InGaS2 (P21/m)

The starting structure is a calculated one from the Alexandria database (agm003633185).

We optimised the atoms and lattice with plane-wave HSE06 in our DFT code, keeping the symmetry. We then ran r2SCAN+D3(BJ) (GPAW) on the result. For comparison we relaxed it with r2SCAN (our DFT code) and the machine-learned potential MACE-MPA-0.

Computing times, on virtual CPUs of a shared AMD EPYC server
Method | k-points | One run
HSE06 (our DFT code) | 4×7×3 | 76 s on 2 CPUs
r2SCAN (our DFT code) | 4×7×3 | 43 s on 1 CPU
r2SCAN+D3(BJ) (GPAW) | 4×7×3 | not given
TASK (GPAW) | 4×7×3 | not given
r2SCANh (VASP) | 3×4×2 | not given
MACE-MPA-0 | n/a | under 1 s on 1 CPU
One run is the wall time to compute the 8-atom cell from scratch, at fixed geometry with those k-points, plus any analysis of its bands, orbitals and charges, which differs between methods.

The formation energy's elemental references include the S8 molecule.

Property | Method and value
Band gap (eV) | HSE06 gives 1.55, r2SCAN gives 1.18, r2SCAN+D3(BJ) gives 1.27
Formation energy (eV/atom) | HSE06 gives −0.587, r2SCAN gives −0.630, MACE-MPA-0 gives −0.498
Volume per atom (Å³) | HSE06 gives 29.13, r2SCAN gives 28.26, MACE-MPA-0 gives 30.75
Bulk modulus (GPa) | MACE-MPA-0 gives 10
Harmonic-mean electron mass (m_e) | r2SCAN gives 0.403
Harmonic-mean hole mass (m_e) | r2SCAN gives 0.75
Shear modulus (GPa) | MACE-MPA-0 gives 5

In HSE06 the gap is indirect. TASK in the program GPAW disagrees on the harmonic-mean electron mass, giving 0.621 m_e. Local-orbital LDA in the program CP2K disagrees on the band gap, giving 0.51 eV.

At 0 K, HSE06 finds no imaginary vibration at the zone centre.

Monoclinic, P21/m (No. 11), with a = 6.930 Å, b = 3.720 Å, c = 9.586 Å, β = 109.5°
S 2e (0.450, 3/4, 0.138), 2e (0.274, 1/4, 0.432)
Ga 2e (0.577, 1/4, 0.640)
In 2e (0.188, 1/4, 0.956)

In has 3 S at 2.77 to 2.94 Å; Ga has 4 S at 2.19 to 2.37 Å.